Relaxed structures: CoZn

Films of CoZn with (11-20) faces were cut to different thicknesses. Each has the bulk's composition, and bare surfaces. The in-plane lattice was held at the bulk's, and all atoms relaxed.

CoZn (P-6m2), spin-polarized, relaxed in PBEsol (VASP):
{"group": "P-6m2", "cell": {"a": 2.558, "c": 4.101}, "sites": [["Co", "1b", 0, 0, 0.5], ["Zn", "1e", "2/3", "1/3", 0]]}

The (11-20) surface of CoZn (P-6m2), 3.8 Å film, spin-polarized, relaxed in PBEsol (VASP):
6
Lattice="4.1007 0 0 0 4.4303 0 0 0 15.556" pbc="T T F"
Zn 0 2.208 6.416
Co 2.05 0.803 6.7
Co 2.05 2.928 7.778
Zn 0 4.342 7.778
Co 2.05 0.803 8.856
Zn 0 2.208 9.14

The (11-20) surface of CoZn (P-6m2), 5.1 Å film, spin-polarized, relaxed in PBEsol (VASP):
8
Lattice="4.1007 0 0 0 4.4303 0 0 0 16.834" pbc="T T F"
Zn 0 2.203 6.366
Co 2.05 0.857 6.811
Co 2.05 2.934 7.715
Zn 0 4.343 7.683
Co 2.05 0.718 9.12
Zn 0 2.128 9.151
Co 2.05 3.072 10.023
Zn 0 4.418 10.468

The (11-20) surface of CoZn (P-6m2), 6.4 Å film, spin-polarized, relaxed in PBEsol (VASP):
10
Lattice="4.1007 0 0 0 4.4303 0 0 0 18.1121" pbc="T T F"
Zn 0 2.225 6.384
Co 2.05 0.875 6.79
Zn 0 4.358 7.672
Co 2.05 2.943 7.777
Co 2.05 0.676 9.056
Zn 0 2.152 9.056
Co 2.05 2.943 10.335
Zn 0 4.358 10.44
Co 2.05 0.875 11.322
Zn 0 2.225 11.728

The (11-20) surface of CoZn (P-6m2), 7.7 Å film, spin-polarized, relaxed in PBEsol (VASP):
12
Lattice="4.1007 0 0 0 4.4303 0 0 0 19.3901" pbc="T T F"
Zn 0 2.224 6.347
Co 2.05 0.894 6.835
Zn 0 4.359 7.651
Co 2.05 2.965 7.764
Zn 0 2.153 9.026
Co 2.05 0.696 9.127
Co 2.05 2.911 10.263
Zn 0 4.368 10.364
Co 2.05 0.75 11.627
Zn 0 2.144 11.739
Co 2.05 3.109 12.555
Zn 0 0.009 13.043
